Relaxed structures from a DFT study of interstitial Al in CaF2 (Fm-3m)

They can include metastable forms and reference structures, such as a clean host or a free molecule. Learned potentials proposed many of the starting structures, and made any amorphous part.

A periodic cell (AlCa20F40, charge -1), relaxed in HSE06:
61
Lattice="-2.7192 5.4383 8.1575 8.1575 5.4383 2.7192 -8.1575 5.4383 -2.7192" pbc="T T T"
F -6.836 6.59 -1.552
Ca -5.281 5.54 -0.066
Ca -2.718 2.65 -0.049
Ca -0.032 5.38 -0.007
Ca -2.724 8.122 0.005
F -5.883 7.748 0.435
F -3.966 4.025 1.257
F -1.319 3.978 1.274
F 1.339 4.047 1.296
F -1.371 6.683 1.34
F 4.044 4.086 1.432
F -3.886 6.668 1.435
F -4.14 9.517 1.41
F -1.505 9.516 1.405
F 1.348 6.627 1.477
F 4.019 6.757 1.458
F 1.499 9.493 1.705
Ca 0.097 2.556 2.496
Ca -0.072 8.114 2.503
Al -8.207 8.755 2.509
Ca -2.637 5.301 2.735
Ca -5.318 8.002 2.667
Ca -2.79 10.867 2.71
Ca 2.684 5.364 2.777
F -6.428 9.864 3.545
F -1.525 3.586 3.853
F 0.75 4.577 3.915
F -1.362 6.709 4.012
F 6.774 6.702 4.042
F -4.016 6.74 4.095
F 4.034 6.786 4.11
F 1.392 7.264 4.075
F -1.121 9.327 4.113
F -3.929 9.459 4.1
F -4.14 12.265 4.064
F -1.563 11.913 4.169
F 1.709 10.204 4.373
Ca -5.402 10.829 5.35
Ca -2.7 8.123 5.431
Ca 2.79 8.36 5.443
Ca 0.145 6.054 5.496
Ca -0.041 10.909 5.502
Ca -2.839 13.473 5.595
F -6.785 9.478 6.576
F -6.716 12.223 6.742
F -4.072 6.745 6.8
F -1.389 6.832 6.815
F -4.1 9.442 6.756
F -1.387 9.43 6.802
F 4.078 9.548 6.82
F -4.148 12.096 6.786
F 1.449 7.042 6.899
F 1.309 9.599 6.899
F -1.341 12.016 6.881
F 1.468 12.354 7.004
F -2.469 13.872 8.016
Ca -2.742 16.12 8.098
Ca 2.687 10.907 8.184
Ca 0.003 8.192 8.262
Ca -0.199 13.496 8.273
F 3.913 9.512 9.434

A periodic cell (AlCa20F40, charge -2, net moment 1 μB), relaxed in HSE06:
61
Lattice="-2.7192 5.4383 8.1575 8.1575 5.4383 2.7192 -8.1575 5.4383 -2.7192" pbc="T T T"
F -6.833 6.698 -1.429
F -4.023 4.105 -1.289
Ca -2.719 2.705 -0.003
Ca -5.372 5.511 0.009
Ca -0.065 5.511 -0.015
Ca -2.717 8.216 -0.003
F -5.694 8.4 0.195
F -1.414 4.105 1.286
F 1.188 4.163 1.251
F -4.071 4.099 1.376
F -6.776 6.538 1.404
F 1.396 6.695 1.425
F -3.963 6.761 1.378
F -1.38 6.812 1.358
F 4.045 6.81 1.409
F -1.38 9.624 1.373
F -3.965 9.606 1.452
F 1.534 9.604 1.457
Ca 0.054 8.247 2.47
Ca -5.44 8.108 2.552
Ca 0.115 2.631 2.705
Ca -2.698 5.415 2.714
Al -8.161 9.308 2.725
Ca -2.68 10.94 2.74
Ca 2.669 5.303 2.801
F -1.55 3.85 3.882
F -1.474 6.931 3.943
F 6.832 6.812 4.025
F -4.118 6.851 4.047
F 1.511 6.973 3.97
F -1.331 9.473 4.046
F -1.332 12.137 4.047
F 4.122 6.829 4.119
F 1.363 9.442 4.112
F -4.04 9.6 4.074
F -4.041 12.289 4.105
F -6.606 9.282 4.275
Ca 0 6.526 5.433
Ca -2.842 8.245 5.41
Ca 0.001 10.813 5.434
Ca -5.461 10.853 5.438
Ca 2.843 8.244 5.461
Ca -2.716 13.546 5.598
F -1.382 11.975 6.747
F -4.122 6.829 6.752
F -1.359 9.44 6.754
F -4.086 9.537 6.777
F 1.332 9.471 6.822
F 4.038 9.6 6.797
F 1.329 12.133 6.826
F -4.196 12.199 6.773
F -6.779 12.253 6.795
F 1.472 6.929 6.927
F -1.51 6.97 6.899
F -2.47 13.83 7.964
Ca 2.68 10.939 8.131
Ca -2.667 16.18 8.069
Ca -0.116 13.504 8.166
Ca -0.053 8.246 8.396
F 3.968 9.607 9.417
F 1.382 9.62 9.497

A periodic cell (AlCa20F40, charge -3), relaxed in HSE06:
61
Lattice="-2.7192 5.4383 8.1575 8.1575 5.4383 2.7192 -8.1575 5.4383 -2.7192" pbc="T T T"
F -6.831 6.676 -1.409
F -3.975 4.163 -1.238
Ca -2.719 2.711 -0.003
Ca -5.349 5.499 0.002
Ca -0.089 5.499 -0.007
Ca -2.719 8.221 -0.003
F -5.715 8.402 0.209
F -1.462 4.162 1.234
F 1.147 4.137 1.26
F -4.082 4.092 1.396
F 4.075 4.202 1.359
F -6.74 6.49 1.391
F 1.393 6.675 1.404
F -3.962 6.763 1.379
F -1.379 6.846 1.353
F 4.05 6.84 1.407
F -3.959 9.588 1.444
F -1.355 9.641 1.353
F 1.574 9.575 1.45
Ca 0.075 8.253 2.465
Ca -5.515 8.095 2.569
Ca -2.702 5.423 2.731
Al -8.161 9.343 2.716
Ca -2.684 10.934 2.71
Ca 0.11 2.6 2.788
Ca 2.618 5.296 2.837
F -1.653 3.759 3.774
F -1.492 6.945 3.929
F 1.521 7.02 3.943
F 6.827 6.841 4.026
F -1.311 9.454 4.026
F -1.34 12.056 4.026
F 4.115 6.822 4.112
F -4.133 6.878 4.058
F 1.365 9.451 4.118
F -3.993 9.645 4.073
F -4.026 12.317 4.094
F -6.502 9.195 4.381
Ca 0 6.606 5.435
Ca -2.836 8.252 5.396
Ca 0 10.836 5.434
Ca -5.455 10.861 5.422
Ca 2.836 8.252 5.475
Ca -2.645 13.533 5.582
F -1.363 9.45 6.75
F -4.115 6.821 6.759
F -4.074 9.53 6.757
F 1.312 9.453 6.844
F 3.994 9.644 6.798
F -1.418 11.927 6.76
F 1.339 12.054 6.845
F -4.196 12.201 6.774
F -6.779 12.285 6.799
F 1.491 6.944 6.942
F -1.52 7.019 6.929
F -2.444 13.837 7.944
Ca -2.616 16.172 8.033
Ca -0.11 13.476 8.08
Ca 2.684 10.934 8.161
Ca -0.074 8.252 8.403
F 3.959 9.588 9.427

A periodic cell (AlCa20F40, charge -4, net moment 1 μB), relaxed in HSE06:
61
Lattice="-2.7192 5.4383 8.1575 8.1575 5.4383 2.7192 -8.1575 5.4383 -2.7192" pbc="T T T"
F -4.176 6.912 -1.311
F -4.141 4.257 -1.24
Ca -2.72 2.844 -0.004
Ca -2.719 8.282 -0.003
Ca -5.59 5.768 0.169
F -5.938 8.018 0.504
F 1.313 1.454 1.111
F -1.298 4.257 1.232
F 1.332 4.299 1.329
F -1.263 6.912 1.306
F -1.348 9.656 1.32
F -4.039 4.216 1.368
F 4.068 4.217 1.394
F -3.812 6.853 1.372
F -3.957 9.691 1.415
F 1.388 9.739 1.382
F 1.406 6.891 1.603
F 4.062 6.855 1.625
Ca -0.006 2.808 2.516
Ca 0.016 8.355 2.589
Ca -2.583 5.455 2.729
F -6.042 6.166 2.701
Ca -5.237 8.245 2.711
Al -8.156 9.107 2.715
Ca 2.706 5.457 2.853
Ca -2.542 11.209 2.874
F -0.033 11.605 3.32
F 6.813 6.857 3.808
F -1.31 7.007 3.906
F -3.832 6.893 4.029
F -4.047 9.739 4.046
F 1.529 7.014 4.124
F -1.377 9.498 4.051
F 1.39 9.507 4.052
F -4.325 12.332 4.123
F 4.13 6.909 4.173
F -5.939 8.028 4.943
Ca 0.002 6.215 5.432
Ca -2.846 8.354 5.421
Ca 2.849 8.356 5.449
Ca -5.572 10.892 5.421
Ca 0 10.856 5.436
Ca -2.918 13.682 5.441
F -2.117 11.603 5.457
F 5.939 8.029 5.929
F -4.13 6.909 6.697
F -1.529 7.004 6.745
F -1.387 9.5 6.817
F 1.379 9.497 6.82
F -4.117 9.653 6.783
F 4.05 9.74 6.825
F -4.346 12.29 6.78
F 1.31 7.004 6.967
F 0.029 11.601 7.552
F -2.223 13.459 7.651
Ca -2.71 5.458 8.021
Ca -2.566 11.205 7.982
Ca 2.542 11.208 7.996
Ca -0.014 8.355 8.282
Ca 0.005 13.681 8.353
F 3.958 9.692 9.455

A periodic cell (AlCa20F40, charge -5), relaxed in HSE06:
61
Lattice="-2.7192 5.4383 8.1575 8.1575 5.4383 2.7192 -8.1575 5.4383 -2.7192" pbc="T T T"
F -4.18 6.908 -1.332
F -4.138 4.25 -1.233
Ca -2.719 2.836 -0.003
Ca -2.719 8.275 -0.003
Ca -5.577 5.758 0.156
F -5.91 8.002 0.485
F 1.313 1.46 1.103
F -1.3 4.25 1.226
F 1.323 4.293 1.337
F -1.257 6.908 1.326
F -1.343 9.646 1.306
F -4.025 4.206 1.373
F 4.063 4.208 1.407
F -3.795 6.84 1.359
F -3.95 9.683 1.416
F 1.398 9.731 1.376
F 4.074 6.843 1.64
F 1.407 6.899 1.611
Ca -0.005 2.801 2.57
Ca 0.027 8.377 2.605
F -5.97 6.112 2.699
Ca -5.293 8.236 2.712
Al -8.164 9.046 2.722
Ca -2.564 5.454 2.76
Ca 2.679 5.454 2.872
Ca -2.554 11.199 2.863
F -0.033 11.551 3.247
F 6.802 6.844 3.792
F -1.315 7.052 3.918
F -3.823 6.903 4.029
F -1.382 9.527 4.04
F 1.399 9.536 4.048
F -4.056 9.733 4.036
F 1.517 7.056 4.12
F -4.333 12.342 4.124
F 4.11 6.904 4.181
F -5.92 8.01 4.969
Ca 0 6.219 5.435
Ca -2.83 8.378 5.409
Ca -5.593 10.891 5.391
Ca 0.001 11.005 5.435
F -2.187 11.553 5.45
Ca -2.862 13.679 5.44
Ca 2.831 8.378 5.462
F 5.921 8.013 5.902
F -4.109 6.903 6.69
F -1.516 7.055 6.752
F -1.399 9.535 6.822
F 1.381 9.528 6.831
F -4.132 9.645 6.778
F 4.057 9.733 6.835
F -4.361 12.279 6.791
F 1.315 7.053 6.954
F 0.029 11.55 7.623
F -2.247 13.44 7.668
Ca -2.679 5.454 8
Ca -2.58 11.196 7.997
Ca 2.555 11.198 8.008
Ca -0.028 8.377 8.266
Ca 0.005 13.678 8.298
F 3.95 9.684 9.455

A periodic cell (AlCa20F40, charge -2, net moment 1 μB), relaxed in HSE06:
61
Lattice="-2.7192 5.4383 8.1575 8.1575 5.4383 2.7192 -8.1575 5.4383 -2.7192" pbc="T T T"
F -6.784 6.69 -1.431
Ca -5.291 5.485 -0.067
Ca -2.648 2.622 -0.018
Ca -2.661 8.103 -0.047
F -5.965 8.351 0.473
F 1.227 4.107 1.219
F -1.359 9.503 1.182
F -4.134 4.032 1.305
F -1.387 4.002 1.274
F -3.845 6.688 1.293
F -1.291 6.655 1.321
F -3.862 9.456 1.406
F 4.163 6.607 1.548
F 1.428 9.546 1.574
F -6.348 5.841 1.797
F 1.478 6.781 2.048
Ca -0.136 8.216 2.488
Ca 0.014 2.66 2.552
Ca -5.317 7.925 2.577
Ca 2.83 5.149 2.74
Ca -2.601 5.31 2.677
Ca -2.735 10.962 2.716
Al -8.213 8.778 2.911
F -1.105 9.846 3.774
F -0.586 4.507 3.916
F 6.948 6.651 3.881
F -1.476 7.05 3.927
F -3.971 6.615 3.98
F -4.155 9.391 4.028
F 4.229 6.849 4.075
F -4.256 12.071 4.095
F 0.939 8.245 4.447
F -6.358 7.363 4.527
F 2.102 5.698 4.721
Ca 0.102 6.209 5.295
Ca -5.555 10.748 5.343
Ca -2.848 8.142 5.404
Ca 2.881 8.082 5.476
Ca -2.886 13.328 5.494
Ca -0.053 10.783 5.589
F -2.238 11.239 5.684
F 6.171 7.564 6.123
F -1.259 9.116 6.623
F -1.485 6.676 6.743
F -4.071 6.758 6.705
F -6.769 9.409 6.769
F -4.108 9.448 6.766
F 4.262 9.429 6.78
F 1.542 9.569 6.762
F -4.366 12.098 6.771
F -6.842 12.188 6.754
F 1.348 6.956 6.948
F -0.375 11.275 7.756
F -2.269 13.277 7.864
Ca -2.658 10.925 7.95
Ca 2.735 10.9 8.125
Ca -2.606 16.124 8.052
Ca -0.022 8.19 8.239
Ca -0.068 13.33 8.505
F 4.1 9.505 9.401
F 1.454 9.409 9.467

A periodic cell (AlCa20F40, charge +3), relaxed in DD-RSH-CAM:
61
Lattice="-2.7192 5.4383 8.1575 8.1575 5.4383 2.7192 -8.1575 5.4383 -2.7192" pbc="T T T"
F -6.745 6.838 -1.295
Ca -5.382 5.446 -0.06
Ca -2.724 2.748 -0.001
Ca -2.722 8.272 -0.003
Ca -0.035 0.101 0.054
Ca -0.063 5.448 0.053
F -4.056 4.11 1.273
F 1.409 4.166 1.291
F 1.3 6.836 1.289
F -4.187 6.898 1.288
F -1.456 6.86 1.345
F -3.972 9.647 1.328
F -1.331 9.59 1.368
F 1.303 9.604 1.423
F -1.369 4.192 1.507
F -6.91 7.223 1.493
F -9.042 8.686 1.825
Ca 0.133 2.89 2.501
Ca -2.896 5.572 2.592
Ca -0.046 8.102 2.612
Ca -5.227 8.392 2.582
Ca 2.748 5.543 2.66
Ca -2.645 10.892 2.732
F -7.279 8.686 3.608
F 1.441 4.297 4.01
F 4.127 6.81 4.026
F -4.312 6.908 4.047
F -1.483 9.154 4.023
F 1.489 9.5 3.994
F -1.512 6.446 4.102
F 1.288 6.927 4.081
F -4.172 9.64 4.104
F -9.604 9.737 4.141
F -3.85 12.346 4.105
F 6.834 6.912 4.214
F -0.941 11.711 4.454
Ca -0.004 5.502 5.434
Ca 2.866 8.067 5.39
Ca -0.004 9.949 5.436
Al -0.004 12.854 5.436
Ca -2.87 8.07 5.481
Ca -5.267 11.012 5.561
Ca -2.937 13.83 5.569
F 0.933 11.711 6.42
F -6.794 9.631 6.644
F -1.255 12.664 6.661
F 1.51 6.443 6.764
F -4.133 6.812 6.845
F -1.293 6.928 6.788
F 1.478 9.153 6.847
F 4.165 9.641 6.767
F -6.71 12.3 6.805
F -4.108 9.547 6.879
F -1.495 9.501 6.877
F -3.977 12.337 6.863
Ca 2.639 10.891 8.138
Ca 0.038 8.106 8.257
Ca -0.141 13.766 8.372
F 1.319 12.351 9.376
F 1.323 9.591 9.504
F 3.965 9.648 9.543

A periodic cell (AlCa20F40, charge +2, net moment 1 μB), relaxed in DD-RSH-CAM:
61
Lattice="-2.7192 5.4383 8.1575 8.1575 5.4383 2.7192 -8.1575 5.4383 -2.7192" pbc="T T T"
F -6.793 6.718 -1.437
F -4.102 6.781 -1.356
Ca -5.426 5.399 -0.054
Ca -2.719 2.683 -0.003
Ca -0.012 5.399 0.049
Ca -2.719 8.121 -0.003
F 1.33 9.461 1.232
F -4.059 4.07 1.309
F -4.018 6.727 1.338
F -6.717 6.826 1.272
F -1.409 9.508 1.336
F -1.348 4.016 1.43
F 4.128 4.07 1.377
F 1.355 6.718 1.432
F 4.1 6.727 1.419
F -1.336 6.781 1.35
F -4.158 9.452 1.368
F 1.389 4.023 1.482
Ca 0 2.536 2.521
Ca -2.695 5.427 2.665
Ca 2.769 5.43 2.742
Ca -5.244 7.974 2.724
Ca -0.028 8.232 2.657
Al -8.157 8.821 2.716
Ca -2.771 10.832 2.704
F -9.355 9.52 3.846
F -7.012 9.48 3.929
F 6.776 6.727 4.014
F -1.389 6.889 4.015
F 1.417 6.9 4.047
F 1.341 9.563 4.029
F -1.442 12.244 3.997
F -4.003 6.718 4.084
F 4.084 6.78 4.1
F -4.198 9.463 4.106
F -1.404 9.551 4.094
F -4.154 12.156 4.068
F -1.145 4.042 4.223
F 1.197 4.082 4.306
Ca 0 6.061 5.435
Ca 2.777 8.231 5.407
Ca 0 10.897 5.436
Ca -2.913 13.412 5.428
Ca -2.777 8.231 5.464
Ca -5.462 10.865 5.487
F -6.809 9.454 6.722
F -4.084 6.78 6.771
F -1.417 6.9 6.824
F -4.098 9.508 6.843
F 4.198 9.463 6.765
F -1.341 9.562 6.842
F 1.404 9.55 6.777
F -4.14 12.165 6.814
F 1.389 6.888 6.856
F 1.442 12.244 6.874
F -1.44 12.264 6.88
Ca 0.028 8.231 8.214
Ca 2.771 10.833 8.166
Ca 0 13.413 8.349
F 4.158 9.452 9.502
Ca 5.388 10.868 10.848

A periodic cell (AlCa20F40, charge +1), relaxed in DD-RSH-CAM:
61
Lattice="-2.7192 5.4383 8.1575 8.1575 5.4383 2.7192 -8.1575 5.4383 -2.7192" pbc="T T T"
F -6.801 6.712 -1.458
F -4.113 6.762 -1.365
Ca -5.403 5.363 -0.078
Ca -2.719 2.654 -0.002
Ca -2.719 8.091 -0.004
Ca -0.035 5.363 0.073
F -6.624 6.759 1.181
F 1.348 9.441 1.228
F -4.049 4.051 1.315
F -1.404 9.489 1.325
F -1.356 3.977 1.431
F 4.123 4.052 1.388
F -3.987 6.708 1.353
F 4.086 6.707 1.448
F -1.326 6.763 1.36
F -4.162 9.414 1.36
F 1.372 4.002 1.486
F 1.362 6.712 1.452
Ca -0.006 2.506 2.578
Ca -2.663 5.411 2.705
Ca -5.301 7.943 2.719
Ca -0.013 8.243 2.664
Al -8.158 8.814 2.715
Ca -2.796 10.798 2.681
Ca 2.729 5.415 2.772
F -9.383 9.684 3.857
F -1.532 12.186 3.905
F 6.792 6.706 3.984
F -1.379 6.95 4.018
F 1.343 9.576 4.034
F -6.998 9.654 3.964
F -3.983 6.711 4.076
F 4.075 6.761 4.109
F 1.415 6.959 4.056
F -4.199 9.441 4.087
F -1.399 9.569 4.091
F -4.175 12.149 4.075
F -1.158 4.218 4.191
F 1.228 4.247 4.297
Ca 0 6.054 5.436
Ca -2.768 8.242 5.449
Ca 2.769 8.243 5.422
Ca -5.494 10.851 5.447
Ca 0 11.011 5.435
Ca -2.859 13.381 5.433
F -6.801 9.415 6.721
F -4.075 6.761 6.761
F -1.415 6.958 6.814
F 4.2 9.441 6.784
F -4.109 9.489 6.836
F -1.343 9.576 6.837
F 1.399 9.568 6.779
F -4.171 12.146 6.799
F 1.379 6.949 6.853
F -1.534 12.197 6.97
F 1.531 12.185 6.966
Ca 0.014 8.243 8.206
Ca 2.796 10.796 8.189
Ca 0.005 13.382 8.293
F 4.162 9.415 9.511
Ca 5.429 10.853 10.817

A periodic cell (AlCa20F40, net moment 1 μB), relaxed in DD-RSH-CAM:
61
Lattice="-2.7192 5.4383 8.1575 8.1575 5.4383 2.7192 -8.1575 5.4383 -2.7192" pbc="T T T"
F -6.775 6.726 -1.468
F -4.083 6.809 -1.329
Ca -2.711 2.686 -0.081
Ca -0.007 5.391 0.016
Ca -5.36 5.453 -0.023
Ca -2.708 8.142 0.016
F -6.638 6.905 1.217
F -1.338 3.999 1.275
F -3.99 4.1 1.299
F 1.367 4.028 1.446
F 4.041 4.11 1.411
F 1.362 6.699 1.401
F -3.993 6.788 1.396
F -1.338 6.757 1.376
F 4.048 6.786 1.377
F -4.227 9.505 1.372
F -1.447 9.507 1.38
F 1.467 9.574 1.489
Ca -0.024 2.505 2.466
Al -8.398 8.989 2.526
Ca 0.028 8.213 2.595
Ca -2.645 5.418 2.704
Ca 2.738 5.476 2.724
Ca -2.739 10.833 2.709
Ca -5.337 8.09 2.774
F -1.428 3.742 3.85
F -6.592 9.829 3.808
F 6.79 6.691 3.918
F -1.291 12.043 3.884
F -1.27 6.792 4.04
F 1.533 7.027 4.02
F 0.949 4.326 4.107
F -3.994 6.77 4.062
F 4.133 6.805 4.097
F -1.284 9.431 4.087
F -4.002 9.471 4.091
F 1.449 9.625 4.124
F -4.031 12.202 4.1
Ca -2.691 8.161 5.449
Ca 2.869 8.301 5.434
Ca -5.411 10.853 5.438
Ca 0.043 10.929 5.387
Ca 0.233 6.158 5.523
Ca -2.9 13.458 5.629
F -4.056 6.78 6.737
F -6.78 9.472 6.659
F -1.411 11.925 6.741
F -1.335 6.842 6.849
F -1.336 9.409 6.84
F -4.064 9.483 6.765
F 4.142 9.538 6.801
F 1.382 9.627 6.796
F 1.548 7.085 6.941
F -4.191 12.129 6.852
F 1.453 12.302 6.867
F -2.343 13.962 7.775
Ca 2.713 10.908 8.145
Ca -2.724 16.167 8.085
Ca 0.028 8.244 8.245
Ca -0.162 13.485 8.174
F 3.889 9.536 9.437

A periodic cell (AlCa20F40, charge -1), relaxed in DD-RSH-CAM:
61
Lattice="-2.7192 5.4383 8.1575 8.1575 5.4383 2.7192 -8.1575 5.4383 -2.7192" pbc="T T T"
F -6.827 6.561 -1.587
Ca -2.719 2.667 -0.068
Ca -5.27 5.545 -0.05
Ca -2.755 8.127 0.023
F -5.866 7.744 0.398
F -1.298 3.985 1.249
F -3.942 4.031 1.254
F 1.376 4.064 1.274
F -1.374 6.68 1.319
F 4.045 4.087 1.438
F -3.883 6.687 1.449
F -4.163 9.532 1.406
F -1.527 9.522 1.434
F 1.341 6.619 1.485
F 4.028 6.752 1.458
F 1.543 9.445 1.803
Ca 0.161 2.58 2.374
Al -8.313 8.71 2.363
Ca -0.074 8.087 2.492
Ca -2.639 5.301 2.721
Ca -5.338 8.014 2.665
Ca -2.843 10.908 2.701
Ca 2.693 5.374 2.755
F -6.343 9.946 3.489
F -1.529 3.442 3.776
F 0.693 4.526 3.873
F -1.351 6.656 3.991
F -4.215 12.31 4.042
F 6.771 6.711 4.078
F -4.012 6.757 4.095
F 4.028 6.8 4.087
F 1.382 7.267 4.086
F -3.885 9.468 4.089
F -0.999 9.245 4.175
F -1.792 11.766 4.41
F 1.802 10.315 4.484
Ca -5.393 10.835 5.334
Ca -2.669 8.124 5.417
Ca 2.774 8.393 5.44
Ca 0.179 6.025 5.486
Ca -0.066 10.884 5.525
Ca -2.9 13.437 5.605
F -6.772 9.481 6.562
F -4.098 9.435 6.739
F -6.709 12.22 6.742
F -4.065 6.733 6.817
F -1.363 6.847 6.788
F -1.399 9.438 6.819
F 4.097 9.567 6.822
F -4.155 12.092 6.804
F 1.427 7.072 6.893
F 1.301 9.62 6.927
F -1.305 12.03 6.949
F 1.489 12.42 7.017
F -2.442 13.933 8.048
Ca -2.742 10.819 8.135
Ca -2.791 16.131 8.092
Ca 0.026 8.191 8.241
Ca 2.692 10.922 8.173
Ca -0.2 13.493 8.29
F 3.891 9.496 9.447

A periodic cell (AlCa20F40, charge -2, net moment 1 μB), relaxed in DD-RSH-CAM:
61
Lattice="-2.7192 5.4383 8.1575 8.1575 5.4383 2.7192 -8.1575 5.4383 -2.7192" pbc="T T T"
F -6.828 6.695 -1.423
F -4.016 4.119 -1.274
Ca -2.719 2.71 -0.003
Ca -5.37 5.503 0.012
Ca -0.069 5.503 -0.017
Ca -2.718 8.21 -0.003
F -5.704 8.41 0.193
F 1.185 4.156 1.245
F -1.421 4.119 1.27
F -4.069 4.1 1.381
F -6.76 6.538 1.408
F 1.39 6.692 1.419
F -3.96 6.758 1.374
F -1.374 6.818 1.355
F 4.045 6.813 1.412
F -3.961 9.598 1.447
F -1.377 9.623 1.368
F 1.535 9.596 1.465
Ca 0.054 8.251 2.463
Ca -5.431 8.093 2.55
Ca 0.111 2.614 2.702
Ca -2.694 5.408 2.716
Al -8.153 9.355 2.717
Ca -2.679 10.932 2.737
Ca 2.674 5.308 2.795
F -1.575 3.804 3.861
F -1.483 6.933 3.945
F 6.832 6.815 4.022
F -4.123 6.859 4.047
F 1.515 6.997 3.965
F -1.327 9.46 4.042
F -1.316 12.108 4.037
F 4.13 6.831 4.123
F 1.358 9.447 4.126
F -4.026 9.614 4.077
F -4.036 12.297 4.104
F -6.585 9.24 4.293
Ca 0.001 6.601 5.434
Ca -2.848 8.25 5.411
Ca -5.465 10.846 5.436
Ca 0 10.812 5.434
Ca 2.848 8.25 5.459
Ca -2.726 13.53 5.601
F -4.129 6.831 6.747
F -1.356 9.444 6.742
F -1.398 11.974 6.744
F -4.087 9.538 6.771
F 1.327 9.459 6.827
F 4.025 9.614 6.794
F 1.314 12.106 6.836
F -4.199 12.195 6.777
F -6.785 12.257 6.797
F 1.482 6.933 6.926
F -1.514 6.994 6.905
F -2.458 13.841 7.964
Ca 2.68 10.932 8.134
Ca -2.672 16.184 8.077
Ca -0.113 13.488 8.17
Ca -0.053 8.25 8.404
F 3.964 9.599 9.423
F 1.378 9.62 9.502

A periodic cell (AlCa20F40, charge -3), relaxed in DD-RSH-CAM:
61
Lattice="-2.7192 5.4383 8.1575 8.1575 5.4383 2.7192 -8.1575 5.4383 -2.7192" pbc="T T T"
F -6.829 6.67 -1.404
F -4.064 6.855 -1.354
F -3.957 4.188 -1.214
Ca -2.719 2.718 -0.003
Ca -5.348 5.495 0.005
Ca -0.091 5.496 -0.009
Ca -2.719 8.217 -0.003
F -5.727 8.414 0.211
F -1.48 4.186 1.211
F 1.139 4.126 1.251
F -1.375 6.855 1.349
F -1.349 9.644 1.348
F -4.084 4.093 1.402
F 4.068 4.205 1.364
F -6.728 6.489 1.394
F 1.391 6.67 1.399
F -3.964 6.762 1.379
F 4.052 6.847 1.408
F -3.956 9.582 1.439
F 1.582 9.566 1.459
Ca 0.077 8.254 2.451
Ca -5.511 8.076 2.574
Ca -2.698 5.419 2.732
Al -8.159 9.366 2.712
Ca -2.683 10.928 2.704
Ca 0.108 2.576 2.787
Ca 2.621 5.3 2.831
F -1.689 3.71 3.737
F -1.5 6.954 3.934
F 1.519 7.046 3.938
F 6.825 6.847 4.025
F -1.3 9.44 4.023
F -1.327 12.027 4.015
F 4.119 6.821 4.114
F -4.139 6.887 4.058
F 1.362 9.455 4.135
F -3.974 9.666 4.081
F -4.02 12.325 4.094
F -6.465 9.147 4.42
Ca 0 6.657 5.435
Ca -2.845 8.257 5.395
Ca 0 10.835 5.435
Ca -5.459 10.857 5.422
Ca 2.846 8.257 5.476
Ca -2.651 13.513 5.579
F -1.36 9.453 6.733
F -4.118 6.821 6.757
F 1.301 9.438 6.846
F -4.072 9.531 6.752
F 3.976 9.665 6.791
F -1.43 11.926 6.757
F -4.195 12.199 6.774
F -1.518 7.045 6.934
F 1.498 6.952 6.938
F 1.326 12.026 6.855
F -2.431 13.85 7.942
Ca -2.62 16.175 8.038
Ca -0.108 13.451 8.081
Ca 2.683 10.928 8.167
Ca -0.075 8.253 8.417
F 3.956 9.581 9.432

A periodic cell (AlCa20F40, charge -4, net moment 1 μB), relaxed in DD-RSH-CAM:
61
Lattice="-2.7192 5.4383 8.1575 8.1575 5.4383 2.7192 -8.1575 5.4383 -2.7192" pbc="T T T"
F -4.129 4.243 -1.254
F -4.179 6.917 -1.313
Ca -2.719 2.846 -0.004
Ca -2.718 8.285 -0.003
Ca -5.591 5.756 0.159
F -5.961 7.952 0.518
F 1.311 1.463 1.101
F -1.309 4.242 1.246
F 1.339 4.288 1.339
F -1.26 6.917 1.308
F -1.348 9.656 1.313
F -4.031 4.216 1.368
F 4.067 4.217 1.401
F -3.808 6.859 1.369
F -3.971 9.676 1.403
F 1.381 9.728 1.373
F 1.407 6.9 1.612
F 4.064 6.863 1.628
Ca -0.01 2.782 2.516
Ca 0.014 8.373 2.589
Ca -2.588 5.483 2.72
F -6.037 6.153 2.702
Ca -5.237 8.22 2.708
Al -8.155 9.157 2.714
Ca 2.716 5.484 2.847
Ca -2.548 11.199 2.878
F -0.039 11.592 3.315
F 6.811 6.863 3.804
F -1.308 7.039 3.903
F -3.822 6.903 4.027
F 1.389 9.518 4.048
F 1.531 7.048 4.127
F -1.381 9.508 4.053
F -4.056 9.729 4.052
F -4.335 12.341 4.125
F 4.128 6.914 4.177
F -5.951 7.965 4.922
Ca 0.002 6.278 5.433
Ca -2.847 8.372 5.423
Ca 2.849 8.373 5.448
Ca -5.567 10.92 5.43
Ca 0 10.856 5.436
Ca -2.919 13.657 5.445
F -2.121 11.589 5.458
F 5.952 7.965 5.951
F -4.128 6.913 6.694
F -1.531 7.039 6.742
F -1.387 9.512 6.821
F 1.382 9.506 6.818
F -4.125 9.653 6.782
F 4.059 9.73 6.819
F -4.35 12.297 6.782
F 1.307 7.036 6.969
F 0.033 11.589 7.557
F -2.201 13.393 7.637
Ca -2.718 5.485 8.025
Ca -2.564 11.194 7.99
Ca 2.548 11.198 7.992
Ca -0.012 8.373 8.282
Ca 0.009 13.656 8.354
F 3.973 9.677 9.467
